Crystal record: Hg2Al3CrS8 (R-3m)

This crystal was modelled from CdCr2S4 (Fd-3m) by replacing 75% of the Cr by Al in an ordered pattern, then replacing Cd by Hg.

Method
r2SCAN: meta-GGA DFT (our DFT code), gave the structure
HSE06: hybrid DFT (our DFT code), at the r2SCAN geometry
PBE: plane-wave DFT (our DFT code), relaxed for itself

Computing times, on virtual CPUs of a shared Intel Xeon (Granite Rapids) server
Method | k-points | One run
r2SCAN (our DFT code) | 4×4×4 | 3.1 min on 2 CPUs
r2SCAN (VASP) | 4×4×4 | not given
PBE (our DFT code) | 4×4×4 | 88 s on 1 CPU
mBJ (VASP) | 4×4×4 | not given
HSE06 (our DFT code) | 3×3×3 | 5.8 min on 2 CPUs
One run is the wall time to compute the 14-atom cell from scratch, at fixed geometry with those k-points, plus any analysis of its bands, orbitals and charges, which differs between methods.

Spin-orbit coupling is left out of the properties listed below, though the crystal holds Hg. The formation energy's elemental references include the S8 molecule. Bulk Hg2Al3CrS8 was computed with parallel spins. At its relaxed geometry under PBE, the lower of two antiparallel starts ends within 15 meV per magnetic atom, so the true order is left open.

Structure
data_Hg2Al3CrS8
_symmetry_space_group_name_H-M 'R-3m'
_symmetry_Int_Tables_number 166
_cell_length_a 7.278
_cell_length_b 7.278
_cell_length_c 17.923
_cell_angle_alpha 90
_cell_angle_beta 90
_cell_angle_gamma 120
loop_
_atom_site_label
_atom_site_fract_x
_atom_site_fract_y
_atom_site_fract_z
S1 0.1869 0.3739 0.078
S2 0 0 0.2651
Cr1 0 0 0.5
Al1 0 0.5 0
Hg1 0 0 0.1257

Properties
Property | Method and value
Band gap (eV) | r2SCAN gives 1.32, HSE06 gives 1.96, PBE gives 0.88
Formation energy (eV/atom) | r2SCAN gives −0.966, PBE gives −0.769
Spin moment per atom (μB) | r2SCAN gives 0.21, HSE06 gives 0.21, PBE gives 0.21
Volume per atom (Å³) | r2SCAN gives 19.58, PBE gives 19.95

In r2SCAN the valence edge is mainly S p; the conduction edge is mainly Hg s and Cr d.

Stability
At 0 K, PBE finds no imaginary vibration at the zone centre, though the machine-learned potential PET-OMat-S finds it unstable against strain.